Relaxed structures: BaPd2P2

In BaPd2P2, one P atom in 12 (4-fold site) was replaced by As or Se. All runs used one cell of 30 atoms, in which the atoms and the lattice relaxed.

BaPd2P2 (Fmmm), relaxed in PBEsol (VASP):
{"group": "Fmmm", "cell": {"a": 6.141, "b": 6.159, "c": 19.925}, "sites": [["Ba", "8i", 0, 0, 0.1257], ["P", "8f", 0.25, 0.25, 0.25], ["P", "8i", 0, 0, 0.4352], ["Pd", "8e", 0.25, 0.25, 0], ["Pd", "8i", 0, 0, 0.3036]]}

As substituting for P (4-fold site) in BaPd2P2 (Fmmm), 1 in 12, relaxed in PBEsol (VASP):
{"group": "F222", "cell": {"a": 6.171, "b": 18.464, "c": 19.956}, "sites": [["As", "4c", 0.25, 0.25, 0.25], ["Ba", "8g", 0, 0, 0.1247], ["Ba", "16k", 0.0009, 0.1663, 0.3749], ["P", "4d", 0.25, 0.25, 0.75], ["P", "8g", 0, 0, 0.435], ["P", "8i", 0.25, 0.0816, 0.75], ["P", "8i", 0.25, 0.084, 0.25], ["P", "16k", 0.0015, 0.1665, 0.9352], ["Pd", "8g", 0, 0, 0.3029], ["Pd", "8h", 0.25, 0.25, 0.0002], ["Pd", "16k", 0.0088, 0.1639, 0.8062], ["Pd", "16k", 0.2499, 0.0836, 0.4999]]}

Se substituting for P (4-fold site) in BaPd2P2 (Fmmm), 1 in 12, relaxed in PBEsol (VASP):
{"group": "F222", "cell": {"a": 6.195, "b": 18.563, "c": 19.837}, "sites": [["Ba", "8g", 0, 0, 0.124], ["Ba", "16k", 0.0019, 0.1666, 0.3746], ["P", "4d", 0.25, 0.25, 0.75], ["P", "8g", 0, 0, 0.4345], ["P", "8i", 0.25, 0.08, 0.75], ["P", "8i", 0.25, 0.082, 0.25], ["P", "16k", 0.003, 0.1663, 0.9351], ["Pd", "8g", 0, 0, 0.3037], ["Pd", "8h", 0.25, 0.25, 0], ["Pd", "16k", 0.0121, 0.1624, 0.805], ["Pd", "16k", 0.249, 0.0837, 0.5], ["Se", "4c", 0.25, 0.25, 0.25]]}
